Relaxed structures: MgMnO3

In MgMnO3, every Mg atom was replaced by Ca or Zn. Each began in the structure of MgMnO3, and the atoms and the lattice relaxed within its symmetry.

MgMnO3 (Cmcm), spin-polarized, not the ground state, relaxed in PBEsol (VASP):
{"group": "Cmcm", "cell": {"a": 5.286, "b": 9.739, "c": 5.25}, "sites": [["Mg", "4c", 0, 0.087, 0.25], ["Mn", "4c", 0, 0.4536, 0.25], ["O", "4c", 0, 0.2813, 0.25], ["O", "8e", 0.2421, 0.5, 0]]}

MgMnO3 (Cmcm), spin-polarized, not the ground state, relaxed in LDA+U (GPAW):
{"group": "Cmcm", "cell": {"a": 5.251, "b": 9.609, "c": 5.225}, "sites": [["Mg", "4c", 0, 0.0863, 0.25], ["Mn", "4c", 0, 0.453, 0.25], ["O", "4c", 0, 0.28, 0.25], ["O", "8e", 0.2423, 0.5, 0]]}

CaMnO3 (Cmcm), spin-polarized, unstable to distortion according to a learned potential, relaxed in LDA+U (GPAW):
{"group": "Cmcm", "cell": {"a": 5.469, "b": 10.795, "c": 5.304}, "sites": [["Ca", "4c", 0, 0.1092, 0.25], ["Mn", "4c", 0, 0.4607, 0.25], ["O", "4c", 0, 0.3046, 0.25], ["O", "8e", 0.2296, 0.5, 0]]}
